Relaxed structures: ZnBi

In ZnBi, every Bi atom was replaced by Sn or Sb. Each began in the structure of ZnBi, and the atoms and the lattice relaxed within its symmetry.

ZnSn (Pbca), relaxed in PBEsol (VASP):
{"group": "Pbca", "cell": {"a": 4.743, "b": 8.136, "c": 9.392}, "sites": [["Sn", "8c", 0.0755, 0.1122, 0.1247], ["Zn", "8c", 0.0729, 0.5755, 0.8765]]}

ZnSb (Pbca), held on the lattice of ZnBi, relaxed in PBEsol (VASP):
{"group": "Pbca", "cell": {"a": 6.378, "b": 7.947, "c": 8.294}, "sites": [["Sb", "8c", 0.1398, 0.082, 0.1091], ["Zn", "8c", 0.0349, 0.6046, 0.8741]]}
